Computed properties of FeCdSb2S2 (Pm)

This crystal was derived from CoCdSb2S2 (Pm; itself made from CoSbS by substitution) by replacing Co by Fe.

The geometry is from LDA (VASP, 500 eV cutoff) under symmetry constraints. Values from the machine-learned potential SevenNet-l3i5 follow a separate relaxation.

Computing times, on virtual CPUs of a shared server
Method | k-points | One run
LDA (VASP) | 7×10×6 | 2 min on 2 CPUs
SCAN (VASP) | 7×10×6 | 3.2 min on 4 CPUs
SevenNet-l3i5 | n/a | under 1 s on 1 CPU
One run is the wall time to compute the 6-atom cell from scratch, at fixed geometry with those k-points, plus any analysis of its bands, orbitals and charges, which differs between methods.

The properties listed below are for a state with no moment on Fe. The formation energy's elemental references include the S8 molecule. The density of states is a broadened average over interpolated bands, and can be 20% or more from the value at the Fermi level itself.

The crystal is monoclinic, Pm (No. 6), with a = 5.209 Å, b = 3.697 Å, c = 6.154 Å, β = 92.1°. Its sites are S 1b (0.534, 1/2, 0.095), 1a (0.414, 0, 0.659); Fe 1a (0.289, 0, 0.001); Cd 1b (0.699, 1/2, 0.501); Sb 1a (0.083, 0, 0.352), 1b (0.980, 1/2, 0.907).

Method | Formation energy (eV/atom) | Volume per atom (Å³) | Bulk modulus (GPa) | Density of states at E_F (states/eV per atom)
LDA | −0.277 | 19.74 | n/a | 0.63
SevenNet-l3i5 | −0.255 | 21.02 | 77 | n/a

It has no band gap in LDA, and the states at the Fermi level are mainly Fe d.

At 0 K, SevenNet-l3i5 finds no imaginary vibration in a supercell of 48 atoms.